Relaxed structures: InGa5N4As2

A uniaxial stress strained InGa5N4As2 along [010]. Positive strain is tensile. Indices refer to the conventional cell of the ordered crystal (Cm). The atoms and the rest of the lattice relaxed, so that the only stress is the imposed one.

InGa5N4As2 (Cm), -3% uniaxial strain along [010], relaxed in PBEsol (VASP):
{"group": "Cm", "cell": {"a": 13.098, "b": 3.392, "c": 8.426, "beta": 105.49}, "sites": [["As", "2a", 0.4331, 0, 0.2498], ["As", "2a", 0.4926, 0, 0.8486], ["Ga", "2a", 0.0828, 0.5, 0.1451], ["Ga", "2a", 0.1199, 0.5, 0.6863], ["Ga", "2a", 0.2247, 0, 0.4433], ["Ga", "2a", 0.3626, 0.5, 0.7608], ["Ga", "2a", 0.447, 0.5, 0.4451], ["In", "2a", 0.2601, 0, 0.0256], ["N", "2a", 0.1058, 0, 0.56], ["N", "2a", 0.1627, 0, 0.2016], ["N", "2a", 0.2482, 0.5, 0.8645], ["N", "2a", 0.3107, 0.5, 0.5194]]}

InGa5N4As2 (Cm), -1.5% uniaxial strain along [010], relaxed in PBEsol (VASP):
{"group": "Cm", "cell": {"a": 13.049, "b": 3.445, "c": 8.388, "beta": 105.64}, "sites": [["As", "2a", 0.4339, 0, 0.2522], ["As", "2a", 0.4913, 0, 0.8468], ["Ga", "2a", 0.083, 0.5, 0.1442], ["Ga", "2a", 0.1201, 0.5, 0.6863], ["Ga", "2a", 0.2244, 0, 0.4431], ["Ga", "2a", 0.3631, 0.5, 0.7612], ["Ga", "2a", 0.4468, 0.5, 0.4444], ["In", "2a", 0.2605, 0, 0.025], ["N", "2a", 0.1064, 0, 0.5618], ["N", "2a", 0.1618, 0, 0.2001], ["N", "2a", 0.2487, 0.5, 0.8665], ["N", "2a", 0.3098, 0.5, 0.5184]]}

InGa5N4As2 (Cm), +1.5% uniaxial strain along [010], relaxed in PBEsol (VASP):
{"group": "Cm", "cell": {"a": 12.959, "b": 3.549, "c": 8.318, "beta": 105.94}, "sites": [["As", "2a", 0.4356, 0, 0.2565], ["As", "2a", 0.4889, 0, 0.8437], ["Ga", "2a", 0.0837, 0.5, 0.1427], ["Ga", "2a", 0.1205, 0.5, 0.6861], ["Ga", "2a", 0.2237, 0, 0.4427], ["Ga", "2a", 0.3639, 0.5, 0.7617], ["Ga", "2a", 0.4466, 0.5, 0.4437], ["In", "2a", 0.2612, 0, 0.0236], ["N", "2a", 0.1075, 0, 0.5653], ["N", "2a", 0.1605, 0, 0.1976], ["N", "2a", 0.2496, 0.5, 0.8701], ["N", "2a", 0.3083, 0.5, 0.5164]]}

InGa5N4As2 (Cm), +3% uniaxial strain along [010], relaxed in PBEsol (VASP):
{"group": "Cm", "cell": {"a": 12.92, "b": 3.602, "c": 8.287, "beta": 106.08}, "sites": [["As", "2a", 0.4365, 0, 0.2586], ["As", "2a", 0.4878, 0, 0.8423], ["Ga", "2a", 0.0842, 0.5, 0.1421], ["Ga", "2a", 0.1207, 0.5, 0.6859], ["Ga", "2a", 0.2232, 0, 0.4424], ["Ga", "2a", 0.364, 0.5, 0.7618], ["Ga", "2a", 0.4465, 0.5, 0.4435], ["In", "2a", 0.2615, 0, 0.0229], ["N", "2a", 0.108, 0, 0.5669], ["N", "2a", 0.16, 0, 0.1964], ["N", "2a", 0.2499, 0.5, 0.8717], ["N", "2a", 0.3076, 0.5, 0.5155]]}

InGa5N4As2 (Cm), +3% uniaxial strain along [010], other dimensions held, relaxed in PBEsol (VASP):
{"group": "Cm", "cell": {"a": 13.002, "b": 3.602, "c": 8.351, "beta": 105.8}, "sites": [["As", "2a", 0.436, 0, 0.258], ["As", "2a", 0.4879, 0, 0.8429], ["Ga", "2a", 0.0838, 0.5, 0.1421], ["Ga", "2a", 0.1209, 0.5, 0.6869], ["Ga", "2a", 0.2232, 0, 0.4422], ["Ga", "2a", 0.3638, 0.5, 0.761], ["Ga", "2a", 0.4468, 0.5, 0.4432], ["In", "2a", 0.2617, 0, 0.0233], ["N", "2a", 0.1077, 0, 0.5664], ["N", "2a", 0.1603, 0, 0.1969], ["N", "2a", 0.2497, 0.5, 0.8708], ["N", "2a", 0.3082, 0.5, 0.5161]]}
